Relaxed structures: BaPtTe

One point defect at a time was put into BaPtTe: Ba vacancy; Pt vacancy; O interstitial. The perfect cell has 24 atoms. Its lattice was held, and the atoms relaxed.

A neutral Ba vacancy in BaPtTe (P63/mmc), 24-atom cell, relaxed in r2SCAN (VASP):
{"group": "P-3m1", "cell": {"a": 9.334, "c": 9.289}, "sites": [["Ba", "1b", 0, 0, 0.5], ["Ba", "3e", 0, 0.5, 0], ["Ba", "3f", 0, 0.5, 0.5], ["Pt", "2d", "1/3", "2/3", 0.7447], ["Pt", "6i", 0.1687, 0.3374, 0.2568], ["Te", "2d", "1/3", "2/3", 0.2495], ["Te", "6i", 0.1642, 0.3284, 0.7568]]}

A neutral Ba vacancy in BaPtTe (P63/mmc), 24-atom cell, relaxed in PBEsol (VASP):
{"group": "P-3m1", "cell": {"a": 9.243, "c": 9.109}, "sites": [["Ba", "1b", 0, 0, 0.5], ["Ba", "3e", 0, 0.5, 0], ["Ba", "3f", 0, 0.5, 0.5], ["Pt", "2d", "1/3", "2/3", 0.2562], ["Pt", "6i", 0.1683, 0.3365, 0.7425], ["Te", "2d", "1/3", "2/3", 0.7509], ["Te", "6i", 0.1642, 0.3284, 0.2417]]}

A neutral Pt vacancy in BaPtTe (P63/mmc), 24-atom cell, relaxed in r2SCAN (VASP):
{"group": "P-6m2", "cell": {"a": 9.334, "c": 9.289}, "sites": [["Ba", "2h", "1/3", "2/3", 0.2451], ["Ba", "6n", 0.3365, 0.1682, 0.2505], ["Pt", "1f", "2/3", "1/3", 0.5], ["Pt", "3j", 0.5008, 0.0015, 0], ["Pt", "3k", 0.1662, 0.3323, 0.5], ["Te", "1b", 0, 0, 0.5], ["Te", "1e", "2/3", "1/3", 0], ["Te", "3j", 0.1655, 0.3309, 0], ["Te", "3k", 0.0013, 0.5007, 0.5]]}

A neutral Pt vacancy in BaPtTe (P63/mmc), 24-atom cell, relaxed in PBEsol (VASP):
{"group": "P-6m2", "cell": {"a": 9.243, "c": 9.109}, "sites": [["Ba", "2i", "2/3", "1/3", 0.2562], ["Ba", "6n", 0.1651, 0.3301, 0.2507], ["Pt", "1a", 0, 0, 0], ["Pt", "3j", 0.001, 0.5005, 0], ["Pt", "3k", 0.3332, 0.1666, 0.5], ["Te", "1b", 0, 0, 0.5], ["Te", "1c", "1/3", "2/3", 0], ["Te", "3j", 0.3348, 0.1674, 0], ["Te", "3k", 0.0037, 0.5018, 0.5]]}

A neutral O interstitial in BaPtTe (P63/mmc), 24-atom cell, spin-polarized, relaxed in PBEsol (VASP):
25
Lattice="0 0 9.1091 9.243 0 0 -4.6215 8.0047 0" pbc="T T T"
Pt 0.025 2.654 1.973
Te 2.34 1.317 2.186
Te 6.953 1.317 2.186
Pt 4.647 2.656 2.249
Te 0.025 5.327 2.186
Pt -2.288 6.655 2.249
Pt 2.338 6.655 2.249
Te 4.647 5.322 2.398
Ba 0.025 0.141 4.534
Ba -2.151 3.91 4.534
Ba 2.202 3.91 4.534
Ba 0.025 7.99 4.486
O 0.025 2.654 4.988
Te 4.647 2.652 6.725
Te -2.284 6.657 6.725
Te 2.335 6.657 6.725
Pt 4.647 5.322 6.841
Pt 2.321 1.328 6.956
Pt 6.972 1.328 6.956
Pt 0.025 5.305 6.956
Te 0.025 2.654 7.055
Ba 2.428 4.041 9.108
Ba 6.865 4.041 9.107
Ba 4.647 7.884 9.108
Ba 0.025 7.99 9.069
